Computed properties of CaNb2Se6 (P42/mnm)

CaNb2Se6 was built from MgNb2O6 (P42/mnm; itself made from MgTa2O6 by substitution) by replacing O by Se, then replacing Mg by Zn, then replacing Zn by Ca.

How was it computed?
The geometry is from PBE (VASP, 450 eV cutoff) under symmetry constraints. Values from the machine-learned potential SevenNet-0 follow a separate relaxation.

Computing times, on virtual CPUs of a shared server
Method | k-points | One run
PBE (VASP) | 5×5×3 | 5.4 min on 2 CPUs
SevenNet-0 | n/a | under 1 s on 1 CPU
One run is the wall time to compute the 18-atom cell from scratch, at fixed geometry with those k-points, plus any analysis of its bands, orbitals and charges, which differs between methods.

A machine-learned potential finds that this structure, once disturbed, distorts and gains at least 44 meV per atom.

Where are the atoms?
{"space_group": "P42/mnm (No. 136)", "abc_angstrom": [6.505, 6.505, 11.577], "angles": [90, 90, 90], "sites": [["Se", "8j", 0.2907, 0.2907, 0.3117], ["Se", "4f", 0.3249, 0.3249, 0], ["Ca", "2a", 0, 0, 0], ["Nb", "4e", 0, 0, 0.3215]]}

Ca has 6 Se at 2.91 to 2.99 Å; Nb has 6 Se at 2.47 to 2.68 Å.

What is known of its stability?
At 0 K, SevenNet-0 finds it unstable, with imaginary vibration at the zone centre (down to 56i cm⁻¹).

What does the calculation predict?
Method | Formation energy (eV/atom) | Volume per atom (Å³)
PBE | −0.809 | 27.21
SevenNet-0 | −0.827 | 27.21

It has no band gap in PBE.